Relaxed structures: PdTe2

Films of PdTe2 with (111) faces were cut to different thicknesses. Each has the bulk's composition, and bare surfaces. The in-plane lattice was held at the bulk's, and all atoms relaxed.

The (111) surface of PdTe2 (Pa-3), 3.8 Å film, relaxed in r2SCAN:
12
Lattice="9.4464 0 0 -4.7232 8.1808 0 0 0 15.8002" pbc="T T F"
Te 2.362 1.363 6.977
Te 7.085 1.363 6.977
Te 0 5.454 6.977
Te 4.723 5.454 6.977
Pd 0 2.727 7.9
Pd 4.723 2.727 7.9
Pd -2.362 6.817 7.9
Pd 2.362 6.817 7.9
Te 0 0 8.823
Te 4.723 0 8.823
Te -2.362 4.09 8.823
Te 2.362 4.09 8.823

The (111) surface of PdTe2 (Pa-3), 7.6 Å film, relaxed in r2SCAN:
24
Lattice="9.4464 0 0 -4.7232 8.1808 0 0 0 19.5954" pbc="T T F"
Te 3.801 0.452 6.678
Te 7.154 3.066 6.678
Te 3.214 4.663 6.678
Te 0 5.454 7.36
Pd 4.723 2.727 7.867
Pd -0.062 2.802 8.105
Pd 2.328 6.726 8.105
Pd -2.265 6.834 8.105
Te 0 0 8.382
Te 5.834 0.646 9.1
Te 2.365 2.806 9.1
Te 5.97 4.73 9.1
Te -1.247 3.451 10.496
Te 2.358 5.375 10.496
Te -1.111 7.535 10.496
Te 0 0 11.213
Pd 6.988 1.347 11.49
Pd 2.396 1.455 11.49
Pd 4.785 5.379 11.49
Pd 0 5.454 11.729
Te 4.723 2.727 12.236
Te 1.509 3.518 12.918
Te -2.431 5.115 12.918
Te 0.922 7.729 12.918

The (111) surface of PdTe2 (Pa-3), 11.4 Å film, relaxed in r2SCAN:
36
Lattice="9.4464 0 0 -4.7232 8.1808 0 0 0 23.3906" pbc="T T F"
Te 3.584 0.588 6.667
Te 7.145 2.81 6.667
Te 3.441 4.783 6.667
Te 0 5.454 7.271
Pd 4.723 2.727 7.98
Pd -0.053 2.779 8.059
Pd 2.343 6.746 8.059
Pd -2.29 6.837 8.059
Te 0 0 8.189
Te 5.945 0.687 9.221
Te 2.345 2.689 9.221
Te 5.879 4.805 9.221
Te -1.212 3.43 10.387
Te 2.359 5.416 10.387
Te -1.146 7.516 10.387
Te 0 0 11.078
Pd 2.362 1.363 11.695
Pd 7.085 1.363 11.695
Pd 0 5.454 11.695
Pd 4.723 5.454 11.695
Te 4.723 2.727 12.313
Te 1.146 3.392 13.004
Te -2.359 5.492 13.004
Te 1.212 7.478 13.004
Te 2.378 0.038 14.17
Te 8.225 2.04 14.17
Te 3.567 6.103 14.17
Te 4.723 2.727 15.202
Pd 2.29 4.071 15.332
Pd -2.343 4.162 15.332
Pd 0.053 8.129 15.332
Pd 0 0 15.411
Te 0 5.454 16.119
Te 1.14 2.139 16.723
Te -3.441 6.125 16.723
Te 2.301 8.098 16.723
